Relaxed structures: V2Pt3Se5Te5

One point defect at a time was put into V2Pt3Se5Te5: Pt vacancy (site 1 of 3); Te interstitial; Pt interstitial. The perfect cell has 30 atoms. Its lattice was held, and the atoms relaxed.

V2Pt3Se5Te5 (P1), spin-polarized, relaxed in r2SCAN+D3(BJ):
30
Lattice="-6.6568 1.9008 0.0288 0 7.6033 0 1.2064 3.8017 -13.7062" pbc="T T T"
Te -1.046 7.602 -12.499
Te -1.046 11.404 -12.499
Te -4.811 7.601 -12.166
Te -4.811 11.402 -12.166
V -0.431 5.701 -10.573
V -0.431 9.503 -10.573
Se -2.694 5.703 -9.968
Se -2.694 9.504 -9.968
Se 0.647 3.801 -9.365
Se 0.647 7.602 -9.365
Pt -1.727 3.802 -8.43
Pt -1.727 7.603 -8.43
Te -4.052 3.802 -7.142
Te -4.052 7.604 -7.142
Te -1.088 5.703 -6.641
Te -1.088 9.505 -6.641
Pt -3.493 5.703 -5.411
Pt -3.493 9.504 -5.411
Te -5.923 5.706 -4.307
Te -5.923 9.508 -4.307
Se -3.059 3.801 -3.784
Se -3.059 7.603 -3.784
V -5.293 3.806 -2.358
V -5.293 7.608 -2.358
Se -0.921 1.898 -1.739
Se -0.921 5.7 -1.739
Se -4.273 1.904 -1.137
Se -4.273 5.705 -1.137
Pt 0.011 3.799 -0.222
Pt 0.011 7.6 -0.222

V2Pt3Se5Te5 (P1), spin-polarized, relaxed in rVV10:
30
Lattice="-6.7224 1.9335 0.0471 0 7.7339 0 1.2548 3.867 -13.9644" pbc="T T T"
Te -1.029 7.734 -12.732
Te -1.029 11.6 -12.732
Te -4.803 7.733 -12.356
Te -4.803 11.6 -12.356
V -0.411 5.799 -10.765
V -0.411 9.666 -10.765
Se -2.709 5.799 -10.189
Se -2.709 9.666 -10.189
Se 0.695 3.867 -9.573
Se 0.695 7.734 -9.573
Pt -1.714 3.868 -8.598
Pt -1.714 7.734 -8.598
Te -4.102 3.867 -7.273
Te -4.102 7.734 -7.273
Te -1.067 5.803 -6.757
Te -1.067 9.67 -6.757
Pt -3.526 5.801 -5.494
Pt -3.526 9.668 -5.494
Te -5.985 5.801 -4.324
Te -5.985 9.668 -4.324
Se -3.087 3.867 -3.822
Se -3.087 7.734 -3.822
V -5.353 3.868 -2.341
V -5.353 7.735 -2.341
Se -0.94 1.932 -1.803
Se -0.94 5.799 -1.803
Se -4.278 1.934 -1.154
Se -4.278 5.801 -1.154
Pt -6.686 5.8 -0.191
Pt -6.686 9.667 -0.191

A neutral Pt vacancy (site 1 of 3) in V2Pt3Se5Te5 (P1), 30-atom cell, spin-polarized, relaxed in r2SCAN+D3(BJ):
29
Lattice="-6.6568 1.9008 0.0288 0 7.6033 0 1.2064 3.8017 -13.7062" pbc="T T T"
Te -0.646 11.296 -12.585
Te -1.021 7.521 -12.507
Te -5.012 11.579 -12.224
Te -4.635 7.819 -12.05
V -0.333 5.642 -10.577
V -0.481 9.44 -10.514
Se -2.621 5.655 -9.999
Se -2.767 9.48 -9.999
Se 0.67 3.734 -9.33
Se 0.603 7.586 -9.334
Pt -1.685 3.801 -8.423
Pt -1.763 7.599 -8.427
Te -4.034 3.79 -7.151
Te -4.093 7.587 -7.145
Te -1.129 9.493 -6.653
Te -1.091 5.736 -6.619
Pt -3.506 5.694 -5.414
Pt -3.531 9.492 -5.402
Te -5.93 5.703 -4.327
Te -5.921 9.516 -4.223
Se -3.099 3.789 -3.771
Se -3.09 7.597 -3.774
V -5.34 3.908 -2.304
V -5.328 7.527 -2.341
Se -0.933 5.595 -1.891
Se -0.899 1.987 -1.749
Se -4.538 1.898 -1.176
Se -4.225 5.741 -1.092
Pt -6.619 5.779 -0.222

A neutral Pt vacancy (site 1 of 3) in V2Pt3Se5Te5 (P1), 30-atom cell, spin-polarized, relaxed in rVV10:
29
Lattice="-6.7224 1.9335 0.0471 0 7.7339 0 1.2548 3.867 -13.9644" pbc="T T T"
Te -0.672 11.509 -12.806
Te -1.014 7.65 -12.733
Te -5.008 11.784 -12.423
Te -4.642 7.905 -12.254
V -0.331 5.723 -10.774
V -0.461 9.61 -10.713
Se -2.646 5.752 -10.213
Se -2.787 9.642 -10.223
Se 0.636 7.717 -9.551
Se 0.719 3.798 -9.534
Pt -1.673 3.867 -8.592
Pt -1.763 7.741 -8.591
Te -4.077 3.853 -7.279
Te -4.141 7.728 -7.271
Te -1.105 9.661 -6.771
Te -1.068 5.849 -6.744
Pt -3.523 5.794 -5.504
Pt -3.552 9.659 -5.476
Te -5.98 5.798 -4.372
Te -5.981 9.682 -4.252
Se -3.094 3.865 -3.809
Se -3.092 7.721 -3.814
V -5.386 4.026 -2.312
V -5.369 7.608 -2.346
Se -0.933 5.704 -1.918
Se -0.903 2 -1.789
Se -4.572 1.93 -1.236
Se -4.218 5.84 -1.062
Pt -6.667 5.865 -0.199

A neutral Te interstitial in V2Pt3Se5Te5 (P1), 30-atom cell, spin-polarized, relaxed in r2SCAN+D3(BJ):
31
Lattice="-6.6568 1.9008 0.0288 0 7.6033 0 1.2064 3.8017 -13.7062" pbc="T T T"
Te -1.304 7.574 -12.863
Te -4.78 11.277 -12.519
Te -1.013 11.397 -12.415
Te -4.834 7.578 -12.341
V -0.433 6.086 -10.869
V -0.404 9.094 -10.921
Se -5.111 4.542 -9.975
Se -2.454 9.673 -9.839
Se -2.529 5.86 -9.74
Se 0.739 7.57 -9.414
Te 0.489 4.567 -8.897
Pt -1.576 7.75 -8.328
Pt -1.9 3.94 -8.148
Te -3.897 7.753 -7.053
Te -4.229 3.842 -6.973
Te -1.124 9.63 -6.487
Te -1.166 5.85 -6.434
Pt -3.607 5.797 -5.327
Pt -3.517 9.582 -5.258
Te -6.047 5.776 -4.295
Te -5.984 9.535 -4.273
Se -3.183 3.915 -3.692
Se -3.161 7.639 -3.673
V -5.476 3.815 -2.386
V -5.475 7.632 -2.365
Se -1.122 1.781 -1.886
Se -1.12 5.695 -1.848
Se -4.383 1.922 -1.238
Se -4.413 5.721 -1.211
Pt -0.135 3.698 -0.495
Pt -0.098 7.569 -0.366

A neutral Te interstitial in V2Pt3Se5Te5 (P1), 30-atom cell, spin-polarized, relaxed in rVV10:
31
Lattice="-6.7224 1.9335 0.0471 0 7.7339 0 1.2548 3.867 -13.9644" pbc="T T T"
Te -1.278 7.718 -13.108
Te -4.78 11.465 -12.732
Te -1.008 11.59 -12.64
Te -4.826 7.719 -12.519
V -0.431 6.21 -11.099
V -0.413 9.234 -11.117
Se -2.474 9.838 -10.066
Se -5.167 12.287 -10.108
Se -2.547 5.965 -9.974
Se 0.779 7.672 -9.617
Te 0.514 4.663 -9.117
Pt -1.587 7.887 -8.503
Pt -1.906 4.021 -8.3
Te -3.951 7.885 -7.168
Te -4.27 3.904 -7.089
Te -1.101 9.796 -6.614
Te -1.144 5.962 -6.547
Pt -3.629 5.894 -5.404
Pt -3.53 9.743 -5.337
Te -6.105 5.881 -4.321
Te -6.034 9.697 -4.305
Se -3.187 3.978 -3.729
Se -3.166 7.766 -3.708
V -5.516 3.873 -2.385
V -5.508 7.773 -2.355
Se -1.131 1.82 -1.934
Se -1.125 5.805 -1.901
Se -4.391 1.964 -1.236
Se -4.418 5.817 -1.242
Pt -0.113 3.759 -0.515
Pt -0.088 7.709 -0.366

A neutral Pt interstitial in V2Pt3Se5Te5 (P1), 30-atom cell, spin-polarized, relaxed in r2SCAN+D3(BJ):
31
Lattice="-6.6568 1.9008 0.0288 0 7.6033 0 1.2064 3.8017 -13.7062" pbc="T T T"
Te -1.179 7.669 -12.645
Te -0.876 11.405 -12.468
Te -4.717 7.611 -12.116
Te -4.663 11.395 -12.124
V -0.419 5.978 -10.714
V -0.366 9.275 -10.69
Se -2.733 5.721 -10.014
Se -2.693 9.545 -10.039
Se 0.29 3.829 -9.391
Se 0.746 7.607 -9.341
Pt -1.718 7.632 -8.605
Pt -2.1 3.842 -8.452
Te -4.059 7.575 -7.106
Te -4.247 3.765 -7.017
Pt -6.049 5.739 -6.757
Te -1.222 5.719 -6.757
Te -1.306 9.524 -6.739
Pt -3.413 5.663 -5.286
Pt -3.586 9.471 -5.322
Te -6.094 9.474 -4.351
Te -5.819 5.699 -4.098
Se -2.904 3.744 -3.751
Se -2.926 7.603 -3.74
V -5.122 3.498 -2.449
V -5.166 7.854 -2.446
Se -0.746 1.912 -1.644
Se -0.786 5.691 -1.632
Se -4.437 5.689 -1.243
Se -4.057 1.856 -1.049
Pt -6.477 9.501 -0.17
Pt -0.016 3.804 -0.114

A neutral Pt interstitial in V2Pt3Se5Te5 (P1), 30-atom cell, spin-polarized, relaxed in rVV10:
31
Lattice="-6.7224 1.9335 0.0471 0 7.7339 0 1.2548 3.867 -13.9644" pbc="T T T"
Te -1.167 7.804 -12.861
Te -0.891 11.599 -12.702
Te -4.733 7.754 -12.315
Te -4.673 11.607 -12.316
V -0.411 6.076 -10.919
V -0.352 9.443 -10.886
Se -2.697 9.727 -10.256
Se -2.747 5.813 -10.229
Se 0.366 3.894 -9.608
Se 0.809 7.734 -9.563
Pt -1.693 7.766 -8.818
Pt -2.08 3.913 -8.611
Te -4.09 7.721 -7.228
Te -4.27 3.81 -7.146
Pt -6.085 5.842 -6.865
Te -1.207 5.845 -6.871
Te -1.275 9.664 -6.857
Pt -3.443 5.758 -5.368
Pt -3.592 9.634 -5.382
Te -6.141 9.621 -4.362
Te -5.917 5.785 -4.144
Se -2.914 3.819 -3.775
Se -2.956 7.72 -3.761
V -5.157 3.546 -2.457
V -5.236 7.954 -2.426
Se -0.749 1.955 -1.704
Se -0.824 5.806 -1.686
Se -4.452 5.774 -1.256
Se -4.07 1.871 -1.064
Pt -6.545 9.676 -0.162
Pt -0.015 3.885 -0.122
